TaNb2C3 (P-62c)

This crystal was derived from TaN (P-62m) by replacing N by C, then replacing 66.7% of the Ta by Nb in an ordered pattern.

Our DFT code relaxed the cell in r2SCAN, with our DFT code's soft PAW datasets, plane waves to 500 eV, Gaussian smearing of 0.1 eV. A copy was also relaxed with the hybrid HSE06 (our DFT code) and PBEsol (our DFT code).

Computing times, on virtual CPUs of a shared AMD EPYC server
Method | k-points | One run
r2SCAN (our DFT code) | 7×7×6 | 57 s on 1 CPU
PBEsol (our DFT code) | 7×7×6 | 24 s on 1 CPU
TM (VASP) | 7×7×6 | not given
rSCAN (GPAW) | 7×7×6 | not given
HSE06 (our DFT code) | 7×7×6 | 91 s on 6 CPUs
HSE12 (our DFT code) | 7×7×6 | 96 s on 6 CPUs
One run is the wall time to compute the 12-atom cell from scratch, at fixed geometry with those k-points, plus any analysis of its bands, orbitals and charges, which differs between methods.

The formation energy's elemental references include diamond-cubic C. HSE06 tends to make a metal's bands too wide and its moments too large, so a GGA is often nearer to measurement. The density of states is a broadened average over interpolated bands, and can be 20% or more from the value at the Fermi level itself.

data_TaNb2C3
_symmetry_space_group_name_H-M 'P-62c'
_symmetry_Int_Tables_number 190
_cell_length_a 5.301
_cell_length_b 5.301
_cell_length_c 5.999
_cell_angle_alpha 90
_cell_angle_beta 90
_cell_angle_gamma 120
loop_
_atom_site_label
_atom_site_fract_x
_atom_site_fract_y
_atom_site_fract_z
C1 0 0.4056 0
Nb1 0 0 0
Nb2 0.3333 0.6667 0.25
Ta1 0.6667 0.3333 0.25

Property | Method and value
Formation energy (eV/atom) | r2SCAN gives −0.221, HSE06 gives −0.180, PBEsol gives −0.140
Volume per atom (Å³) | r2SCAN gives 12.16, HSE06 gives 11.98, PBEsol gives 11.91
Bulk modulus (GPa) | PBEsol gives 269
Density of states within 0.4 eV of E_F (states/eV per atom) | r2SCAN gives 0.55, HSE06 gives 0.37, PBEsol gives 0.60
Shear modulus (GPa) | PBEsol gives 88
Debye temperature from elasticity (K) | PBEsol gives 451

It has no band gap in r2SCAN, and the states at the Fermi level are mainly Nb d and C p. It has none in HSE06 or HSE12 either. The machine-learned potential PET-OMAD-S disagrees on the shear modulus, giving 118 GPa.

A sample of this composition has been made, with a cell that fits Fm-3m (Demirskyi et al., 2022).

At 0 K, r2SCAN finds it unstable, with imaginary vibration at the zone centre (down to 171i cm⁻¹).